Relaxed structures: ZrTi3N2

Films of ZrTi3N2 with (010) faces were cut to different thicknesses. Each has the bulk's composition, and bare surfaces. Indices refer to the conventional cell of the ordered crystal (Amm2). The in-plane lattice was held at the bulk's, and all atoms relaxed.

ZrTi3N2 (Amm2), relaxed in r2SCAN:
{"group": "Amm2", "cell": {"a": 3.096, "b": 6.999, "c": 7.329}, "sites": [["N", "2a", 0, 0, 0.9886], ["N", "2b", 0.5, 0, 0.5157], ["Ti", "2a", 0, 0, 0.7036], ["Ti", "4e", 0.5, 0.2007, 0.9996], ["Zr", "2a", 0, 0, 0.2929]]}

ZrTi3N2 (Amm2), relaxed in r2SCAN+SOC:
{"group": "Amm2", "cell": {"a": 3.096, "b": 6.999, "c": 7.329}, "sites": [["N", "2a", 0, 0, 0.9886], ["N", "2b", 0.5, 0, 0.5157], ["Ti", "2a", 0, 0, 0.7036], ["Ti", "4e", 0.5, 0.2007, 0.9996], ["Zr", "2a", 0, 0, 0.2929]]}

The (010) surface of ZrTi3N2 (Amm2), 3.5 Å film, relaxed in r2SCAN:
6
Lattice="7.3287 0 0 0 3.0962 0 0 0 15.7901" pbc="T T F"
Ti 3.723 1.548 6.615
Zr 1.433 0 7.895
N 3.723 0 7.895
Ti 5.867 0 7.895
N 7.181 1.548 7.895
Ti 3.723 1.548 9.175

The (010) surface of ZrTi3N2 (Amm2), 3.5 Å film, relaxed in PBEsol:
6
Lattice="7.277 0 0 0 3.0744 0 0 0 15.7901" pbc="T T F"
Ti 3.695 1.537 6.62
Zr 1.424 0 7.895
N 3.696 0 7.895
Ti 5.822 0 7.895
N 7.136 1.537 7.895
Ti 3.695 1.537 9.17

The (010) surface of ZrTi3N2 (Amm2), 3.5 Å film, relaxed in r2SCAN+SOC:
6
Lattice="7.3288 0 0 0 3.0964 0 0 0 15.7901" pbc="T T F"
Ti 3.722 1.548 6.615
Zr 1.434 0 7.895
N 3.724 0 7.895
Ti 5.867 0 7.895
N 7.182 1.548 7.895
Ti 3.722 1.548 9.175

The (010) surface of ZrTi3N2 (Amm2), 6.9 Å film, relaxed in r2SCAN:
12
Lattice="7.3287 0 0 0 3.0962 0 0 0 19.2638" pbc="T T F"
Ti 3.741 1.548 6.618
Zr 1.458 0 7.815
N 3.737 0 7.854
N 7.193 1.548 7.865
Ti 5.859 0 7.986
Ti 3.662 1.548 9.269
Ti 7.327 1.548 9.995
Ti 2.195 0 11.277
N 0.073 0 11.409
Zr 5.122 0 11.449
N 3.528 1.548 11.399
Ti 0.077 1.548 12.645

The (010) surface of ZrTi3N2 (Amm2), 6.9 Å film, relaxed in PBEsol:
12
Lattice="7.277 0 0 0 3.0744 0 0 0 19.2638" pbc="T T F"
Ti 3.725 1.537 6.642
Zr 1.448 0 7.828
N 3.705 0 7.893
N 7.145 1.537 7.858
Ti 5.809 0 7.992
Ti 3.638 1.537 9.281
Ti -0.001 1.537 9.983
Ti 2.171 0 11.271
N 0.066 0 11.371
Zr 5.086 0 11.436
N 3.506 1.537 11.406
Ti 0.086 1.537 12.622

The (010) surface of ZrTi3N2 (Amm2), 6.9 Å film, relaxed in r2SCAN+SOC:
12
Lattice="7.3288 0 0 0 3.0964 0 0 0 19.2638" pbc="T T F"
Ti 3.742 1.548 6.618
Zr 1.458 0 7.815
N 3.737 0 7.855
N 7.193 1.548 7.864
Ti 5.859 0 7.987
Ti 3.662 1.548 9.27
Ti 7.326 1.548 9.994
Ti 2.194 0 11.277
N 0.073 0 11.409
Zr 5.122 0 11.448
N 3.529 1.548 11.4
Ti 0.078 1.548 12.646

The (010) surface of ZrTi3N2 (Amm2), 10.4 Å film, relaxed in r2SCAN:
18
Lattice="7.3287 0 0 0 3.0962 0 0 0 22.7375" pbc="T T F"
Ti 3.758 1.548 6.62
Zr 1.447 0 7.752
N 7.176 1.548 7.837
N 3.716 0 7.877
Ti 5.848 0 7.999
Ti 3.592 1.548 9.279
Ti 0.08 1.548 9.979
N 0.11 0 11.369
Ti 2.176 0 11.369
Zr 5.199 0 11.369
N 3.572 1.548 11.369
Ti 0.08 1.548 12.758
Ti 3.592 1.548 13.458
Ti 5.848 0 14.738
N 3.716 0 14.861
N 7.176 1.548 14.901
Zr 1.447 0 14.986
Ti 3.758 1.548 16.118

The (010) surface of ZrTi3N2 (Amm2), 10.4 Å film, relaxed in PBEsol:
18
Lattice="7.277 0 0 0 3.0744 0 0 0 22.7375" pbc="T T F"
Ti 3.746 1.537 6.649
Zr 1.434 0 7.781
N 7.127 1.537 7.85
N 3.684 0 7.915
Ti 5.799 0 8.033
Ti 3.566 1.537 9.296
Ti 0.086 1.537 9.986
N 0.103 0 11.369
Ti 2.158 0 11.369
Zr 5.159 0 11.369
N 3.549 1.537 11.369
Ti 0.086 1.537 12.752
Ti 3.566 1.537 13.442
Ti 5.799 0 14.704
N 3.684 0 14.822
N 7.127 1.537 14.888
Zr 1.434 0 14.957
Ti 3.746 1.537 16.089

The (010) surface of ZrTi3N2 (Amm2), 10.4 Å film, relaxed in r2SCAN+SOC:
18
Lattice="7.3288 0 0 0 3.0964 0 0 0 22.7375" pbc="T T F"
Ti 3.759 1.548 6.618
Zr 1.447 0 7.752
N 7.176 1.548 7.836
N 3.716 0 7.875
Ti 5.848 0 7.999
Ti 3.592 1.548 9.279
Ti 0.08 1.548 9.979
N 0.11 0 11.369
Ti 2.177 0 11.369
Zr 5.199 0 11.369
N 3.572 1.548 11.369
Ti 0.08 1.548 12.758
Ti 3.592 1.548 13.458
Ti 5.848 0 14.739
N 3.716 0 14.862
N 7.176 1.548 14.901
Zr 1.447 0 14.986
Ti 3.759 1.548 16.119

The (010) surface of ZrTi3N2 (Amm2), 13.9 Å film, relaxed in r2SCAN:
24
Lattice="7.3287 0 0 0 3.0962 0 0 0 26.2113" pbc="T T F"
Ti 3.752 1.548 6.611
Zr 1.427 0 7.72
N 7.156 1.548 7.827
N 3.694 0 7.863
Ti 5.834 0 8.008
Ti 3.553 1.548 9.272
Ti 0.114 1.548 9.97
Zr 5.205 0 11.321
N 0.115 0 11.363
Ti 2.19 0 11.401
N 3.578 1.548 11.359
Ti 0.025 1.548 12.756
Ti 3.69 1.548 13.455
N 3.779 0 14.848
Ti 5.854 0 14.81
Zr 1.54 0 14.891
N 7.242 1.548 14.852
Ti 3.779 1.548 16.241
Ti 7.217 1.548 16.939
Ti 2.17 0 18.203
N 0.03 0 18.348
N 3.491 1.548 18.385
Zr 5.092 0 18.491
Ti 0.088 1.548 19.6

The (010) surface of ZrTi3N2 (Amm2), 13.9 Å film, relaxed in PBEsol:
24
Lattice="7.277 0 0 0 3.0744 0 0 0 26.2113" pbc="T T F"
Ti 3.741 1.537 6.654
Zr 1.416 0 7.761
N 3.664 0 7.917
N 7.106 1.537 7.854
Ti 5.785 0 8.057
Ti 3.521 1.537 9.302
Ti 0.125 1.537 9.988
Zr 5.165 0 11.326
N 0.109 0 11.375
Ti 2.171 0 11.417
N 3.554 1.537 11.374
Ti 0.029 1.537 12.758
Ti 3.667 1.537 13.453
N 3.748 0 14.836
Ti 5.81 0 14.794
N 7.193 1.537 14.837
Zr 1.526 0 14.885
Ti 3.763 1.537 16.223
Ti 7.16 1.537 16.909
Ti 2.146 0 18.155
N 0.025 0 18.295
N 3.467 1.537 18.357
Zr 5.054 0 18.451
Ti 0.102 1.537 19.557

The (010) surface of ZrTi3N2 (Amm2), 13.9 Å film, relaxed in r2SCAN+SOC:
24
Lattice="7.3288 0 0 0 3.0964 0 0 0 26.2113" pbc="T T F"
Ti 3.753 1.548 6.61
Zr 1.428 0 7.721
N 7.157 1.548 7.826
N 3.695 0 7.862
Ti 5.834 0 8.007
Ti 3.554 1.548 9.272
Ti 0.112 1.548 9.97
Zr 5.205 0 11.319
N 0.115 0 11.363
Ti 2.19 0 11.4
N 3.577 1.548 11.359
Ti 0.025 1.548 12.756
Ti 3.69 1.548 13.455
N 3.779 0 14.848
Ti 5.854 0 14.812
Zr 1.54 0 14.892
N 7.241 1.548 14.852
Ti 3.777 1.548 16.242
Ti 7.218 1.548 16.939
Ti 2.17 0 18.204
N 0.031 0 18.349
N 3.492 1.548 18.385
Zr 5.092 0 18.49
Ti 0.088 1.548 19.601
